Relaxed structures: BaWO4

In BaWO4, one W atom in 4 was replaced by As or Ir. All runs used one cell of 24 atoms, in which the atoms and the lattice relaxed.

As substituting for W in BaWO4 (C2/c), 1 in 4, spin-polarized, relaxed in HSE06:
24
Lattice="2.8087 -2.8088 6.4 -2.8087 2.8088 6.4 -5.6203 -5.6205 0" pbc="T T T"
O -4.144 -3.475 0.961
O -1.5 -2.155 1.006
Ba -0.001 -2.81 3.231
W -2.809 -0.001 3.202
O -3.474 -4.363 4.107
O -2.145 -1.312 4.197
O -6.274 -4.328 5.39
O -0.667 -4.267 5.444
O 0.666 -1.352 5.444
O -4.965 -1.294 5.39
W -0.009 -5.606 6.4
Ba -8.403 -2.803 6.4
Ba -2.836 -2.819 6.4
W 0.007 -0.013 6.4
O -4.286 -4.956 7.361
O -1.311 -0.655 7.406
O -1.313 -3.475 8.607
O 1.311 -2.144 8.607
O -6.875 -3.474 8.688
O -4.364 -2.148 8.688
Ba -2.811 -5.62 9.569
As -5.62 -2.811 9.598
O -4.956 -4.067 10.507
O -0.665 -1.498 10.597

As substituting for W in BaWO4 (C2/c), 1 in 4, spin-polarized, relaxed in PBEsol:
24
Lattice="2.7837 -2.7858 6.3017 -2.7837 2.7858 6.3017 -5.5677 -5.5719 0" pbc="T T T"
O -4.112 -3.462 0.97
O -1.475 -2.092 1.011
Ba 0 -2.786 3.174
W -2.784 0 3.154
O -3.484 -4.326 4.079
O -2.093 -1.305 4.158
O -6.249 -4.291 5.284
O -0.689 -4.214 5.342
O 0.689 -1.358 5.342
O -4.887 -1.281 5.284
W -0.006 -5.55 6.302
Ba -8.31 -2.766 6.3
Ba -2.825 -2.806 6.3
W 0.005 -0.022 6.302
O -4.24 -4.896 7.272
O -1.309 -0.694 7.312
O -6.814 -3.485 8.516
O -1.306 -3.479 8.452
O -4.321 -2.087 8.516
O 1.305 -2.093 8.452
Ba -2.784 -5.572 9.43
As -5.568 -2.786 9.449
O -4.867 -4.032 10.38
O -0.691 -1.481 10.46

As substituting for W in BaWO4 (C2/c), 1 in 4, spin-polarized, relaxed in r2SCAN:
24
Lattice="2.8019 -2.8045 6.3723 -2.8019 2.8045 6.3723 -5.6041 -5.6094 0" pbc="T T T"
O -4.134 -3.471 0.969
O -1.49 -2.135 1.009
As -2.802 -5.609 3.186
Ba 0 -2.805 3.213
W -2.802 0 3.187
O -3.475 -4.355 4.106
O -2.127 -1.31 4.19
O -6.263 -4.325 5.351
O -0.679 -4.247 5.414
O 0.678 -1.362 5.414
O -4.945 -1.285 5.351
W -0.009 -5.588 6.371
Ba -8.367 -2.795 6.373
Ba -2.841 -2.815 6.373
W 0.009 -0.021 6.371
O -4.272 -4.943 7.341
O -1.312 -0.669 7.381
O -6.858 -3.477 8.638
O -1.31 -3.481 8.557
O -4.351 -2.133 8.638
O 1.31 -2.129 8.557
Ba -2.802 -5.609 9.531
O -4.931 -4.059 10.479
O -0.675 -1.494 10.563

As substituting for W in BaWO4 (C2/c), 1 in 4, spin-polarized, relaxed in r2SCAN+rVV10:
24
Lattice="2.7871 -2.791 6.3207 -2.7871 2.791 6.3207 -5.5728 -5.5808 0" pbc="T T T"
O -4.11 -3.464 0.97
O -1.48 -2.106 1.008
As -2.786 -5.581 3.161
Ba 0 -2.791 3.185
W -2.787 0 3.161
O -3.471 -4.337 4.085
O -2.1 -1.303 4.166
O -6.241 -4.307 5.297
O -4.905 -1.273 5.297
O -0.69 -4.222 5.363
O 0.691 -1.36 5.363
W -0.009 -5.556 6.319
Ba -8.315 -2.781 6.321
Ba -2.832 -2.799 6.321
W 0.009 -0.025 6.319
O -4.25 -4.907 7.291
O -1.307 -0.684 7.328
O -1.302 -3.478 8.478
O 1.302 -2.103 8.478
O -6.817 -3.473 8.558
O -4.33 -2.107 8.558
Ba -2.786 -5.581 9.457
O -4.889 -4.034 10.406
O -0.686 -1.488 10.486

Ir substituting for W in BaWO4 (C2/c), 1 in 4, spin-polarized, relaxed in HSE06:
24
Lattice="2.8275 -2.8267 6.3866 -2.8275 2.8267 6.3866 -5.6583 -5.6567 0" pbc="T T T"
O -4.14 -3.553 0.955
O -1.52 -2.18 1.005
O -4.256 -6.312 2.337
Ir -2.83 -5.656 3.199
Ba -0.001 -2.828 3.244
W -2.828 -0.001 3.193
O -3.486 -4.229 4.059
O -2.125 -1.289 4.193
O -6.338 -4.355 5.374
O -0.696 -4.336 5.433
O -4.977 -1.303 5.374
O 0.695 -1.319 5.433
W -5.659 -5.649 6.385
Ba -2.824 -2.809 6.388
W -5.656 -0.009 6.385
Ba -2.833 2.807 6.388
O -4.347 -4.933 7.342
O -1.309 -0.648 7.392
O -1.289 -3.53 8.578
O 1.287 -2.125 8.578
O -4.231 -2.173 8.724
Ba -2.83 -5.656 9.528
O -5.001 -4.256 10.445
O -0.705 -1.539 10.579

Ir substituting for W in BaWO4 (C2/c), 1 in 4, spin-polarized, relaxed in PBEsol:
24
Lattice="2.8018 -2.8011 6.3052 -2.8018 2.8011 6.3052 -5.6098 -5.6083 0" pbc="T T T"
O -4.11 -3.555 0.951
O -1.492 -2.145 1.017
O -4.278 -6.243 2.331
Ir -2.806 -5.607 3.161
Ba -0.002 -2.803 3.208
W -2.803 -0.002 3.153
O -3.444 -4.136 3.991
O -2.067 -1.277 4.165
O -6.306 -4.316 5.273
O -4.911 -1.295 5.273
O -0.721 -4.278 5.355
O 0.717 -1.327 5.355
Ba -2.802 -2.777 6.307
W -5.604 -0.006 6.301
W -0.003 0.003 6.301
Ba -2.805 2.774 6.307
O -4.305 -4.858 7.256
O -1.313 -0.659 7.322
O -1.276 -3.537 8.443
O 1.273 -2.068 8.443
O -4.137 -2.169 8.637
Ba -2.806 -5.607 9.398
O -4.97 -4.276 10.296
O -0.738 -1.527 10.47

Ir substituting for W in BaWO4 (C2/c), 1 in 4, spin-polarized, relaxed in r2SCAN:
24
Lattice="2.8208 -2.8191 6.3683 -2.8208 2.8191 6.3683 -5.6481 -5.6448 0" pbc="T T T"
O -4.134 -3.564 0.952
O -1.509 -2.183 1.016
O -4.3 -6.259 2.36
Ir -2.826 -5.643 3.196
Ba -0.002 -2.821 3.24
O -3.447 -4.17 4.03
O -2.096 -1.279 4.193
O -6.33 -4.347 5.335
O -4.963 -1.302 5.335
O -0.707 -4.314 5.418
O 0.704 -1.327 5.418
W -5.649 -5.637 6.364
Ba -2.818 -2.793 6.371
W -5.644 -0.011 6.364
Ba -2.827 2.789 6.371
O -4.339 -4.903 7.32
O -1.315 -0.64 7.384
O -1.278 -3.544 8.537
O 1.275 -2.097 8.537
O -4.172 -2.208 8.728
Ba -2.826 -5.643 9.492
W -0.002 -2.821 9.55
O -5.026 -4.297 10.399
O -0.728 -1.544 10.561

Ir substituting for W in BaWO4 (C2/c), 1 in 4, spin-polarized, relaxed in r2SCAN+rVV10:
24
Lattice="2.8056 -2.8033 6.3142 -2.8056 2.8033 6.3142 -5.6204 -5.6157 0" pbc="T T T"
O -4.105 -3.564 0.955
O -1.497 -2.157 1.015
O -4.282 -6.238 2.331
Ir -2.812 -5.613 3.166
Ba -0.002 -2.806 3.213
O -3.437 -4.146 4.007
O -2.066 -1.268 4.168
O -6.313 -4.325 5.278
O -4.923 -1.296 5.278
O -0.722 -4.295 5.365
O 0.718 -1.317 5.365
W -5.624 -5.608 6.31
Ba -2.806 -2.777 6.317
W -5.612 -0.013 6.31
Ba -2.81 2.773 6.317
O -4.326 -4.859 7.27
O -1.313 -0.651 7.329
O -1.267 -3.545 8.453
O 1.262 -2.067 8.453
O -4.148 -2.185 8.645
Ba -2.812 -5.613 9.411
W -0.002 -2.806 9.469
O -4.994 -4.277 10.321
O -0.744 -1.54 10.482
